Monoclinic SrLa2Al2Ge4 from first principles

SrLa2Al2Ge4 was modelled from Sr3Al2Ge4 (C2/m) by replacing 66.7% of the Sr by La in an ordered pattern.

We optimised the atoms and lattice with plane-wave r2SCAN in VASP, keeping the symmetry. For comparison we relaxed it with PBEsol (VASP) and the machine-learned potential PET-OMAD-S.

Computing times, on virtual CPUs of a shared Intel Xeon server
Method | k-points | One run
r2SCAN (VASP) | 7×7×4 | 1.7 min on 16 CPUs
PBEsol (VASP) | 7×7×4 | 4.4 min on 2 CPUs
PET-OMAD-S | n/a | under 1 s on 1 CPU
One run is the wall time to compute the 9-atom cell from scratch, at fixed geometry with those k-points, plus any analysis of its bands, orbitals and charges, which differs between methods.

The density of states is a broadened average over interpolated bands, and can be 20% or more from the value at the Fermi level itself.

Formation energy (eV/atom): r2SCAN gives −0.655, PBEsol gives −0.622, PET-OMAD-S gives −0.619
Volume per atom (Å³): r2SCAN gives 23.51, PBEsol gives 22.77, PET-OMAD-S gives 22.82
Bulk modulus (GPa): PET-OMAD-S gives 63
Density of states within 0.4 eV of E_F (states/eV per atom): r2SCAN gives 0.44, PBEsol gives 0.46

It has no band gap in r2SCAN. r2SCAN in the program GPAW has no result, as it didn't converge within the allowed steps.

At 0 K, PET-OMAD-S finds no imaginary vibration in a supercell of 72 atoms. Its r2SCAN energy of mixing from Sr3Al2Ge4 and La3Al2Ge4 in the C2/m structure is +31 meV/atom.

data_SrLa2Al2Ge4
_symmetry_space_group_name_H-M 'Cm'
_symmetry_Int_Tables_number 8
_cell_length_a 11.956
_cell_length_b 4.259
_cell_length_c 8.91
_cell_angle_alpha 90
_cell_angle_beta 111.13
_cell_angle_gamma 90
loop_
_atom_site_label
_atom_site_fract_x
_atom_site_fract_y
_atom_site_fract_z
Al1 0.6923 0 0.3403
Al2 0.315 0 0.6674
Ge1 0.8982 0 0.6016
Ge2 0.1062 0 0.4006
Ge3 0.7153 0 0.0574
Ge4 0.2784 0 0.9382
La1 0.9939 0 0.9961
La2 0.6124 0 0.6894
Sr1 0.3884 0 0.3089